Relaxed structures: NaKCl2

One point defect at a time was put into NaKCl2: Na vacancy; Cl vacancy (next to 4 K and 2 Na); K interstitial. The perfect cell has 32 atoms. Its lattice was held, and the atoms relaxed.

NaKCl2 (P4/mmm), relaxed in PBE+D4 (CP2K):
{"group": "P4/mmm", "cell": {"a": 4.275, "c": 6.042}, "sites": [["Cl", "1b", 0, 0, 0.5], ["Cl", "1c", 0.5, 0.5, 0], ["K", "1d", 0.5, 0.5, 0.5], ["Na", "1a", 0, 0, 0]]}

A neutral Na vacancy in NaKCl2 (P4/mmm), 32-atom cell, spin-polarized, relaxed in r2SCAN (VASP):
{"group": "I4/mmm", "cell": {"a": 12.024, "c": 11.999}, "sites": [["Cl", "4d", 0, 0.5, 0.25], ["Cl", "4e", 0, 0, 0.2789], ["Cl", "8f", 0.25, 0.25, 0.25], ["Cl", "8i", 0, 0.2737, 0], ["Cl", "8j", 0, 0.2513, 0.5], ["K", "16n", 0, 0.2475, 0.2477], ["Na", "2b", 0, 0, 0.5], ["Na", "4c", 0, 0.5, 0], ["Na", "8h", 0.2491, 0.2491, 0]]}

A neutral Na vacancy in NaKCl2 (P4/mmm), 32-atom cell, spin-polarized, relaxed in PBE (VASP):
{"group": "I4/mmm", "cell": {"a": 12.191, "c": 12.181}, "sites": [["Cl", "4d", 0, 0.5, 0.25], ["Cl", "4e", 0, 0, 0.2799], ["Cl", "8f", 0.25, 0.25, 0.25], ["Cl", "8i", 0, 0.2738, 0], ["Cl", "8j", 0, 0.2517, 0.5], ["K", "16n", 0, 0.2474, 0.2476], ["Na", "2b", 0, 0, 0.5], ["Na", "4c", 0, 0.5, 0], ["Na", "8h", 0.2494, 0.2494, 0]]}

A neutral Cl vacancy (next to 4 K and 2 Na) in NaKCl2 (P4/mmm), 32-atom cell, spin-polarized, relaxed in r2SCAN (VASP):
{"group": "I4/mmm", "cell": {"a": 12.024, "c": 11.999}, "sites": [["Cl", "2a", 0, 0, 0], ["Cl", "4c", 0, 0.5, 0], ["Cl", "8h", 0.2499, 0.2499, 0.5], ["Cl", "16n", 0, 0.251, 0.2495], ["K", "8i", 0, 0.2519, 0], ["K", "8j", 0, 0.2434, 0.5], ["Na", "4d", 0, 0.5, 0.25], ["Na", "4e", 0, 0, 0.2367], ["Na", "8f", 0.25, 0.25, 0.25]]}

A neutral Cl vacancy (next to 4 K and 2 Na) in NaKCl2 (P4/mmm), 32-atom cell, spin-polarized, relaxed in PBE (VASP):
{"group": "I4/mmm", "cell": {"a": 12.191, "c": 12.181}, "sites": [["Cl", "2a", 0, 0, 0], ["Cl", "4c", 0, 0.5, 0], ["Cl", "8h", 0.2495, 0.2495, 0.5], ["Cl", "16n", 0, 0.2505, 0.2498], ["K", "8i", 0, 0.2518, 0], ["K", "8j", 0, 0.2452, 0.5], ["Na", "4d", 0, 0.5, 0.25], ["Na", "4e", 0, 0, 0.2368], ["Na", "8f", 0.25, 0.25, 0.25]]}

A neutral K interstitial in NaKCl2 (P4/mmm), 32-atom cell, relaxed in r2SCAN (VASP):
{"group": "Fmm2", "cell": {"a": 17.004, "b": 17.004, "c": 11.999}, "sites": [["Cl", "8c", 0, 0.1149, 0.8745], ["Cl", "8c", 0, 0.1676, 0.3759], ["Cl", "8d", 0.1198, 0, 0.5969], ["Cl", "8d", 0.1198, 0, 0.1841], ["Cl", "16e", 0.1294, 0.2498, 0.6261], ["Cl", "16e", 0.2265, 0.1222, 0.8787], ["K", "4a", 0, 0, 0.3838], ["K", "8c", 0, 0.1288, 0.1253], ["K", "8c", 0, 0.1339, 0.6258], ["K", "16e", 0.2478, 0.1232, 0.1295], ["Na", "8d", 0.1118, 0, 0.8545], ["Na", "8d", 0.1829, 0, 0.3877], ["Na", "16e", 0.1236, 0.2402, 0.8773]]}

A neutral K interstitial in NaKCl2 (P4/mmm), 32-atom cell, relaxed in PBE (VASP):
{"group": "Fmm2", "cell": {"a": 17.24, "b": 17.24, "c": 12.181}, "sites": [["Cl", "8c", 0, 0.1139, 0.8756], ["Cl", "8c", 0, 0.1672, 0.3769], ["Cl", "8d", 0.1204, 0, 0.5922], ["Cl", "8d", 0.1205, 0, 0.1827], ["Cl", "16e", 0.1287, 0.2499, 0.6268], ["Cl", "16e", 0.2253, 0.1218, 0.8786], ["K", "4a", 0, 0, 0.3815], ["K", "8c", 0, 0.1291, 0.1262], ["K", "8c", 0, 0.1332, 0.6267], ["K", "16e", 0.2483, 0.1243, 0.1293], ["Na", "8d", 0.1121, 0, 0.8575], ["Na", "8d", 0.1843, 0, 0.3855], ["Na", "16e", 0.1222, 0.2391, 0.8781]]}

A neutral K interstitial in NaKCl2 (P4/mmm), 32-atom cell, relaxed in PBE+D4 (CP2K):
{"group": "Fmm2", "cell": {"a": 17.101, "b": 17.101, "c": 12.083}, "sites": [["Cl", "8c", 0, 0.1156, 0.8764], ["Cl", "8c", 0, 0.1666, 0.3772], ["Cl", "8d", 0.1197, 0, 0.1761], ["Cl", "8d", 0.1198, 0, 0.5939], ["Cl", "16e", 0.1296, 0.2498, 0.6272], ["Cl", "16e", 0.2314, 0.1261, 0.8782], ["K", "4a", 0, 0, 0.3804], ["K", "8c", 0, 0.1307, 0.1249], ["K", "8c", 0, 0.1334, 0.6288], ["K", "16e", 0.2487, 0.1236, 0.1286], ["Na", "8d", 0.1126, 0, 0.8641], ["Na", "8d", 0.1813, 0, 0.3832], ["Na", "16e", 0.1273, 0.2449, 0.8784]]}
